Relaxed structures: Au8Ag3

The outermost plane of Au on both faces of a (100) film of Au8Ag3 was replaced by Cu, Pt or Hg. The film has 33 atoms in its cell. They relaxed, at the in-plane lattice that an earlier step gave it.

A (100) film of Au8Ag3, about 13 Å thick ({510} on the underlying cubic axes), relaxed in PBEsol:
33
Lattice="4.0592 0 0 0 10.3881 0 0 0 25.8072" pbc="T T F"
Au 0 8.708 6.723
Au 2.03 6.777 6.989
Au 0 4.849 7.359
Ag 2.03 2.834 7.652
Au 0 0.842 8.016
Ag 2.03 9.281 8.484
Au 0 7.18 9.005
Ag 2.03 5.166 9.328
Au 0 3.16 9.642
Au 2.03 1.205 10.08
Au 0 9.607 10.498
Au 2.03 7.603 10.938
Au 0 5.564 11.325
Au 2.03 3.591 11.692
Ag 0 1.626 12.091
Au 2.03 10.019 12.484
Ag 0 7.996 12.904
Au 2.03 5.973 13.323
Ag 0 3.977 13.716
Au 2.03 2.012 14.115
Au 0 0.04 14.482
Au 2.03 8.389 14.869
Au 0 6.385 15.31
Au 2.03 4.398 15.727
Au 0 2.444 16.165
Ag 2.03 0.437 16.48
Au 0 8.812 16.803
Ag 2.03 6.71 17.323
Au 0 4.761 17.792
Ag 2.03 2.77 18.155
Au 0 0.755 18.448
Au 2.03 9.214 18.818
Au 0 7.283 19.084

A (100) film of Au8Ag3, about 13 Å thick ({510} on the underlying cubic axes), relaxed in r2SCAN:
33
Lattice="4.0592 0 0 0 10.3881 0 0 0 25.8072" pbc="T T F"
Au 0 8.702 6.55
Au 2.03 6.754 6.807
Au 0 4.825 7.198
Ag 2.03 2.814 7.483
Au 0 0.837 7.851
Ag 2.03 9.276 8.354
Au 0 7.176 8.887
Ag 2.03 5.151 9.215
Au 0 3.136 9.535
Au 2.03 1.188 10.012
Au 0 9.597 10.438
Au 2.03 7.598 10.872
Au 0 5.56 11.264
Au 2.03 3.588 11.651
Ag 0 1.623 12.076
Au 2.03 10.013 12.486
Ag 0 7.996 12.904
Au 2.03 5.979 13.321
Ag 0 3.98 13.731
Au 2.03 2.016 14.156
Au 0 0.043 14.543
Au 2.03 8.394 14.935
Au 0 6.395 15.369
Au 2.03 4.415 15.795
Au 0 2.467 16.272
Ag 2.03 0.452 16.592
Au 0 8.815 16.92
Ag 2.03 6.716 17.453
Au 0 4.767 17.956
Ag 2.03 2.789 18.324
Au 0 0.779 18.609
Au 2.03 9.238 19
Au 0 7.289 19.258

A (100) film of Au8Ag3, about 13 Å thick ({510} on the underlying cubic axes), with Cu for the outermost Au, relaxed in PBEsol:
33
Lattice="4.0592 0 0 0 10.3881 0 0 0 25.364" pbc="T T F"
Cu 0 8.652 6.734
Au 2.03 6.883 6.817
Au 0 4.89 7.142
Ag 2.03 2.824 7.432
Au 0 0.791 7.793
Ag 2.03 9.294 8.234
Au 0 7.2 8.803
Ag 2.03 5.168 9.106
Au 0 3.165 9.403
Au 2.03 1.214 9.85
Au 0 9.613 10.278
Au 2.03 7.6 10.734
Au 0 5.561 11.112
Au 2.03 3.592 11.467
Ag 0 1.636 11.861
Au 2.03 10.031 12.253
Ag 0 7.996 12.682
Au 2.03 5.961 13.111
Ag 0 3.968 13.503
Au 2.03 2.012 13.897
Au 0 0.043 14.252
Au 2.03 8.392 14.63
Au 0 6.378 15.087
Au 2.03 4.389 15.514
Au 0 2.438 15.961
Ag 2.03 0.436 16.258
Au 0 8.792 16.561
Ag 2.03 6.697 17.13
Au 0 4.813 17.571
Ag 2.03 2.78 17.932
Au 0 0.713 18.222
Au 2.03 9.108 18.547
Cu 0 7.34 18.63

A (100) film of Au8Ag3, about 13 Å thick ({510} on the underlying cubic axes), with Cu for the outermost Au, relaxed in r2SCAN:
33
Lattice="4.0592 0 0 0 10.3881 0 0 0 25.364" pbc="T T F"
Au 2.03 6.883 6.641
Cu 0 8.631 6.581
Au 0 4.871 6.985
Ag 2.03 2.8 7.269
Au 0 0.77 7.617
Ag 2.03 9.288 8.112
Au 0 7.198 8.693
Ag 2.03 5.154 8.994
Au 0 3.14 9.292
Au 2.03 1.2 9.783
Au 0 9.606 10.223
Au 2.03 7.591 10.675
Au 0 5.558 11.055
Au 2.03 3.592 11.423
Ag 0 1.636 11.844
Au 2.03 10.03 12.251
Ag 0 7.996 12.682
Au 2.03 5.962 13.113
Ag 0 3.968 13.52
Au 2.03 2.011 13.941
Au 0 0.045 14.309
Au 2.03 8.4 14.689
Au 0 6.385 15.141
Au 2.03 4.403 15.582
Au 0 2.464 16.072
Ag 2.03 0.45 16.37
Au 0 8.794 16.671
Ag 2.03 6.704 17.252
Au 0 4.833 17.747
Ag 2.03 2.804 18.095
Au 0 0.733 18.379
Au 2.03 9.109 18.723
Cu 0 7.36 18.783

A (100) film of Au8Ag3, about 13 Å thick ({510} on the underlying cubic axes), with Pt for the outermost Au, relaxed in PBEsol:
33
Lattice="4.0592 0 0 0 10.3881 0 0 0 25.364" pbc="T T F"
Pt 0 8.658 6.643
Au 2.03 6.815 6.774
Au 0 4.881 7.115
Ag 2.03 2.825 7.397
Au 0 0.798 7.75
Ag 2.03 9.27 8.317
Au 0 7.166 8.832
Ag 2.03 5.151 9.089
Au 0 3.143 9.372
Au 2.03 1.217 9.825
Au 0 9.621 10.292
Au 2.03 7.597 10.749
Au 0 5.545 11.103
Au 2.03 3.583 11.456
Ag 0 1.641 11.857
Au 2.03 10.044 12.256
Ag 0 7.996 12.682
Au 2.03 5.947 13.108
Ag 0 3.963 13.507
Au 2.03 2.021 13.908
Au 0 0.058 14.261
Au 2.03 8.394 14.615
Au 0 6.371 15.072
Au 2.03 4.386 15.539
Au 0 2.461 15.992
Ag 2.03 0.453 16.275
Au 0 8.826 16.532
Ag 2.03 6.722 17.047
Au 0 4.806 17.614
Ag 2.03 2.778 17.967
Au 0 0.722 18.249
Au 2.03 9.176 18.591
Pt 0 7.333 18.721

A (100) film of Au8Ag3, about 13 Å thick ({510} on the underlying cubic axes), with Pt for the outermost Au, relaxed in r2SCAN:
33
Lattice="4.0592 0 0 0 10.3881 0 0 0 25.364" pbc="T T F"
Pt 0 8.634 6.491
Au 2.03 6.785 6.584
Au 0 4.856 6.941
Ag 2.03 2.8 7.226
Au 0 0.785 7.574
Ag 2.03 9.267 8.2
Au 0 7.162 8.719
Ag 2.03 5.133 8.966
Au 0 3.115 9.253
Au 2.03 1.207 9.771
Au 0 9.616 10.238
Au 2.03 7.593 10.689
Au 0 5.546 11.029
Au 2.03 3.588 11.408
Ag 0 1.638 11.851
Au 2.03 10.04 12.257
Ag 0 7.996 12.682
Au 2.03 5.951 13.107
Ag 0 3.966 13.513
Au 2.03 2.015 13.956
Au 0 0.057 14.335
Au 2.03 8.398 14.675
Au 0 6.376 15.126
Au 2.03 4.397 15.593
Au 0 2.488 16.111
Ag 2.03 0.47 16.398
Au 0 8.83 16.645
Ag 2.03 6.725 17.164
Au 0 4.819 17.79
Ag 2.03 2.804 18.138
Au 0 0.748 18.423
Au 2.03 9.206 18.78
Pt 0 7.357 18.873

A (100) film of Au8Ag3, about 13 Å thick ({510} on the underlying cubic axes), with Hg for the outermost Au, relaxed in PBEsol:
33
Lattice="4.0592 0 0 0 10.3881 0 0 0 25.364" pbc="T T F"
Hg 0 8.802 6.263
Au 2.03 6.785 6.777
Au 0 4.843 7.142
Ag 2.03 2.836 7.446
Au 0 0.865 7.811
Ag 2.03 9.286 8.226
Au 0 7.213 8.748
Ag 2.03 5.181 9.104
Au 0 3.178 9.441
Au 2.03 1.202 9.863
Au 0 9.608 10.275
Au 2.03 7.609 10.69
Au 0 5.576 11.107
Au 2.03 3.597 11.473
Ag 0 1.626 11.864
Au 2.03 10.009 12.276
Ag 0 7.996 12.682
Au 2.03 5.983 13.088
Ag 0 3.978 13.5
Au 2.03 2.006 13.891
Au 0 0.027 14.257
Au 2.03 8.382 14.674
Au 0 6.384 15.089
Au 2.03 4.401 15.501
Au 0 2.426 15.923
Ag 2.03 0.422 16.26
Au 0 8.779 16.616
Ag 2.03 6.706 17.138
Au 0 4.739 17.553
Ag 2.03 2.768 17.918
Au 0 0.76 18.222
Au 2.03 9.207 18.587
Hg 0 7.189 19.101

A (100) film of Au8Ag3, about 13 Å thick ({510} on the underlying cubic axes), with Hg for the outermost Au, relaxed in r2SCAN:
33
Lattice="4.0592 0 0 0 10.3881 0 0 0 25.364" pbc="T T F"
Hg 0 8.843 6.045
Au 2.03 6.785 6.624
Au 0 4.83 6.992
Ag 2.03 2.828 7.275
Au 0 0.873 7.658
Ag 2.03 9.287 8.107
Au 0 7.222 8.634
Ag 2.03 5.177 9.002
Au 0 3.165 9.343
Au 2.03 1.194 9.788
Au 0 9.605 10.215
Au 2.03 7.608 10.633
Au 0 5.577 11.056
Au 2.03 3.599 11.436
Ag 0 1.627 11.842
Au 2.03 10.012 12.271
Ag 0 7.996 12.682
Au 2.03 5.98 13.093
Ag 0 3.976 13.522
Au 2.03 2.004 13.928
Au 0 0.027 14.308
Au 2.03 8.383 14.731
Au 0 6.387 15.149
Au 2.03 4.41 15.577
Au 0 2.438 16.021
Ag 2.03 0.427 16.362
Au 0 8.769 16.73
Ag 2.03 6.705 17.257
Au 0 4.731 17.706
Ag 2.03 2.776 18.089
Au 0 0.773 18.372
Au 2.03 9.207 18.74
Hg 0 7.148 19.319
